Relaxed structures: ZrBeSi

Biaxial strain was applied to ZrBeSi in the (10-10) plane. Positive strain is tensile. Indices refer to the conventional cell of the ordered crystal (P63/mmc). The atoms and the rest of the lattice relaxed, so that the only stress is the imposed one.

ZrBeSi (P63/mmc), relaxed in r2SCAN (VASP):
{"group": "P6_3/mmc", "cell": {"a": 3.727, "c": 7.249}, "sites": [["Be", "2c", "1/3", "2/3", 0.25], ["Si", "2d", "1/3", "2/3", 0.75], ["Zr", "2a", 0, 0, 0]]}

ZrBeSi (P63/mmc), relaxed in WC (GPAW):
{"group": "P6_3/mmc", "cell": {"a": 3.719, "c": 7.165}, "sites": [["Be", "2c", "1/3", "2/3", 0.25], ["Si", "2d", "1/3", "2/3", 0.75], ["Zr", "2a", 0, 0, 0]]}

ZrBeSi (P63/mmc), relaxed in revTPSS (VASP):
{"group": "P6_3/mmc", "cell": {"a": 3.717, "c": 7.184}, "sites": [["Be", "2c", "1/3", "2/3", 0.25], ["Si", "2d", "1/3", "2/3", 0.75], ["Zr", "2a", 0, 0, 0]]}

ZrBeSi (P63/mmc), -1.5% biaxial strain in the (10-10) plane, relaxed in r2SCAN (VASP):
{"group": "Cmcm", "cell": {"a": 3.671, "b": 6.504, "c": 7.14}, "sites": [["Be", "4c", 0, 0.3358, 0.75], ["Si", "4c", 0, 0.3333, 0.25], ["Zr", "4a", 0, 0, 0]]}

ZrBeSi (P63/mmc), -1.5% biaxial strain in the (10-10) plane, relaxed in PBEsol (VASP):
{"group": "Cmcm", "cell": {"a": 3.659, "b": 6.485, "c": 7.05}, "sites": [["Be", "4c", 0, 0.3361, 0.75], ["Si", "4c", 0, 0.3333, 0.25], ["Zr", "4a", 0, 0, 0]]}

ZrBeSi (P63/mmc), -1.5% biaxial strain in the (10-10) plane, relaxed in WC (GPAW):
{"group": "Cmcm", "cell": {"a": 3.663, "b": 6.491, "c": 7.057}, "sites": [["Be", "4c", 0, 0.336, 0.75], ["Si", "4c", 0, 0.3333, 0.25], ["Zr", "4a", 0, 0, 0]]}

ZrBeSi (P63/mmc), -1.5% biaxial strain in the (10-10) plane, relaxed in revTPSS (VASP):
{"group": "Cmcm", "cell": {"a": 3.661, "b": 6.488, "c": 7.077}, "sites": [["Be", "4c", 0, 0.3361, 0.75], ["Si", "4c", 0, 0.3333, 0.25], ["Zr", "4a", 0, 0, 0]]}

ZrBeSi (P63/mmc), -0.75% biaxial strain in the (10-10) plane, relaxed in r2SCAN (VASP):
{"group": "Cmcm", "cell": {"a": 3.699, "b": 6.48, "c": 7.195}, "sites": [["Be", "4c", 0, 0.3347, 0.75], ["Si", "4c", 0, 0.3334, 0.25], ["Zr", "4a", 0, 0, 0]]}

ZrBeSi (P63/mmc), -0.75% biaxial strain in the (10-10) plane, relaxed in PBEsol (VASP):
{"group": "Cmcm", "cell": {"a": 3.687, "b": 6.461, "c": 7.104}, "sites": [["Be", "4c", 0, 0.3348, 0.75], ["Si", "4c", 0, 0.3334, 0.25], ["Zr", "4a", 0, 0, 0]]}

ZrBeSi (P63/mmc), -0.75% biaxial strain in the (10-10) plane, relaxed in WC (GPAW):
{"group": "Cmcm", "cell": {"a": 3.691, "b": 6.467, "c": 7.11}, "sites": [["Be", "4c", 0, 0.3348, 0.75], ["Si", "4c", 0, 0.3334, 0.25], ["Zr", "4a", 0, 0, 0]]}

ZrBeSi (P63/mmc), -0.75% biaxial strain in the (10-10) plane, relaxed in revTPSS (VASP):
{"group": "Cmcm", "cell": {"a": 3.689, "b": 6.466, "c": 7.13}, "sites": [["Be", "4c", 0, 0.3348, 0.75], ["Si", "4c", 0, 0.3334, 0.25], ["Zr", "4a", 0, 0, 0]]}

ZrBeSi (P63/mmc), +0.75% biaxial strain in the (10-10) plane, relaxed in r2SCAN (VASP):
{"group": "Cmcm", "cell": {"a": 3.755, "b": 6.432, "c": 7.304}, "sites": [["Be", "4c", 0, 0.3321, 0.75], ["Si", "4c", 0, 0.3332, 0.25], ["Zr", "4a", 0, 0, 0]]}

ZrBeSi (P63/mmc), +0.75% biaxial strain in the (10-10) plane, relaxed in PBEsol (VASP):
{"group": "Cmcm", "cell": {"a": 3.743, "b": 6.41, "c": 7.211}, "sites": [["Be", "4c", 0, 0.332, 0.75], ["Si", "4c", 0, 0.3333, 0.25], ["Zr", "4a", 0, 0, 0]]}

ZrBeSi (P63/mmc), +0.75% biaxial strain in the (10-10) plane, relaxed in WC (GPAW):
{"group": "Cmcm", "cell": {"a": 3.747, "b": 6.416, "c": 7.218}, "sites": [["Be", "4c", 0, 0.332, 0.75], ["Si", "4c", 0, 0.3333, 0.25], ["Zr", "4a", 0, 0, 0]]}

ZrBeSi (P63/mmc), +0.75% biaxial strain in the (10-10) plane, relaxed in revTPSS (VASP):
{"group": "Cmcm", "cell": {"a": 3.745, "b": 6.416, "c": 7.238}, "sites": [["Be", "4c", 0, 0.3321, 0.75], ["Si", "4c", 0, 0.3333, 0.25], ["Zr", "4a", 0, 0, 0]]}

ZrBeSi (P63/mmc), +1.5% biaxial strain in the (10-10) plane, relaxed in r2SCAN (VASP):
{"group": "Cmcm", "cell": {"a": 3.783, "b": 6.412, "c": 7.358}, "sites": [["Be", "4c", 0, 0.3311, 0.75], ["Si", "4c", 0, 0.3331, 0.25], ["Zr", "4a", 0, 0, 0]]}

ZrBeSi (P63/mmc), +1.5% biaxial strain in the (10-10) plane, relaxed in PBEsol (VASP):
{"group": "Cmcm", "cell": {"a": 3.771, "b": 6.388, "c": 7.265}, "sites": [["Be", "4c", 0, 0.3308, 0.75], ["Si", "4c", 0, 0.3332, 0.25], ["Zr", "4a", 0, 0, 0]]}

ZrBeSi (P63/mmc), +1.5% biaxial strain in the (10-10) plane, relaxed in WC (GPAW):
{"group": "Cmcm", "cell": {"a": 3.774, "b": 6.394, "c": 7.272}, "sites": [["Be", "4c", 0, 0.3308, 0.75], ["Si", "4c", 0, 0.3332, 0.25], ["Zr", "4a", 0, 0, 0]]}

ZrBeSi (P63/mmc), +1.5% biaxial strain in the (10-10) plane, relaxed in revTPSS (VASP):
{"group": "Cmcm", "cell": {"a": 3.773, "b": 6.395, "c": 7.292}, "sites": [["Be", "4c", 0, 0.3309, 0.75], ["Si", "4c", 0, 0.3332, 0.25], ["Zr", "4a", 0, 0, 0]]}

ZrBeSi (P63/mmc), +1.5% biaxial strain in the (10-10) plane, other dimensions held, relaxed in r2SCAN (VASP):
{"group": "Cmcm", "cell": {"a": 3.783, "b": 6.455, "c": 7.358}, "sites": [["Be", "4c", 0, 0.3318, 0.75], ["Si", "4c", 0, 0.3332, 0.25], ["Zr", "4a", 0, 0, 0]]}

ZrBeSi (P63/mmc), +1.5% biaxial strain in the (10-10) plane, other dimensions held, relaxed in PBEsol (VASP):
{"group": "Cmcm", "cell": {"a": 3.771, "b": 6.435, "c": 7.265}, "sites": [["Be", "4c", 0, 0.3317, 0.75], ["Si", "4c", 0, 0.3332, 0.25], ["Zr", "4a", 0, 0, 0]]}

ZrBeSi (P63/mmc), +1.5% biaxial strain in the (10-10) plane, other dimensions held, relaxed in WC (GPAW):
{"group": "Cmcm", "cell": {"a": 3.774, "b": 6.441, "c": 7.272}, "sites": [["Be", "4c", 0, 0.3317, 0.75], ["Si", "4c", 0, 0.3332, 0.25], ["Zr", "4a", 0, 0, 0]]}

ZrBeSi (P63/mmc), +1.5% biaxial strain in the (10-10) plane, other dimensions held, relaxed in revTPSS (VASP):
{"group": "Cmcm", "cell": {"a": 3.773, "b": 6.438, "c": 7.292}, "sites": [["Be", "4c", 0, 0.3317, 0.75], ["Si", "4c", 0, 0.3333, 0.25], ["Zr", "4a", 0, 0, 0]]}
